Crystal record: Eu4Co3Ga16 (P4/mmm)

The starting structure is that of Sm4Co3Ga16 (P4/mmm), with Sm replaced by Eu.

VASP relaxed the atoms and the lattice in PBE+U, with PBE PAW potentials (Co, Ga_d, Eu), a 520 eV cutoff, Gaussian smearing of 0.1 eV, U = 6 eV on Eu f and 4×4×3 k-points along the computed cell's own vectors. The spins are collinear and spin–orbit coupling is left out, so no moment has an orbital part. An atom's moment is the part within a sphere round it, so the atoms' moments needn't add up to the cell's. In a test, a search of spin orders like the one below ended with antiparallel spins for three in four known antiferromagnets, and with parallel ones for seven in eight ferromagnets.

Computing times, on virtual CPUs of a shared server
Method | k-points | Work | Runs | Total CPU time
PBE+U (VASP) | 4×4×3 | 1 cell of 23 atoms, relaxed | 9 | 44 h
A total includes any relaxation, mostly from another method's geometry, and further runs for band edges, spin states, other properties or references, whose cells and meshes can differ.

The PBE+U formation energy is against the pure elements, each relaxed by the same method, and has no fitted corrections. In a test on known compounds, such values lay typically 0.05 eV per atom from measured enthalpies, and over 0.18 in one case of ten. It doesn't show whether the crystal is stable against other compounds.

Property | Method and value
Net spin moment of the 23-atom cell | PBE+U gives 0.00 μB
Formation energy | PBE+U gives −0.358 eV/atom
Volume | PBE+U gives 18.69 Å³ per atom

In PBE+U the state given has antiparallel spins that cancel, and no gap or one of under 0.1 eV. Its spins started with sizes of 7 μB on Eu. The crystal was first relaxed from a start with the spin of Eu opposed to those of the 3d metals, and two other patterns of signs were then tried at that geometry. The lower lay 10 meV per atom of Eu below the first state, so it was relaxed in its turn and is the one given. The first had parallel spins, with a net moment of 28.24 μB for this cell. An order that wasn't tried may lie lower. The relaxation kept the symmetry of the atoms and their starting spins. Any distortions of under 0.02 Å were then averaged out.

The crystal is tetragonal (P4/mmm). Its 23-atom cell in extended XYZ format, in Å:
23
Lattice="6.1418 0 0 0 6.1418 0 0 0 11.3978" pbc="T T T"
Co 0 3.071 5.699
Co 0 0 0
Co 3.071 0 5.699
Ga 0 0 8.952
Ga 1.712 1.712 0
Ga 3.071 3.071 8.946
Ga 4.43 1.712 0
Ga 3.071 3.071 2.452
Ga 4.43 4.43 0
Ga 0 0 2.446
Ga 4.619 4.619 6.987
Ga 4.619 1.522 4.411
Ga 1.522 1.522 6.987
Ga 1.522 4.619 4.411
Ga 1.712 4.43 0
Ga 4.619 4.619 4.411
Ga 4.619 1.522 6.987
Ga 1.522 1.522 4.411
Ga 1.522 4.619 6.987
Eu 3.071 0 9.2
Eu 0 3.071 2.197
Eu 0 3.071 9.2
Eu 3.071 0 2.197

Spin moments in μB, in the same order of atoms:
PBE+U: 0.00 0.00 0.00 0.00 0.00 0.00 0.00 0.00 0.00 0.00 0.00 0.00 0.00 0.00 0.00 0.00 0.00 0.00 0.00 6.68 6.68 −6.68 −6.68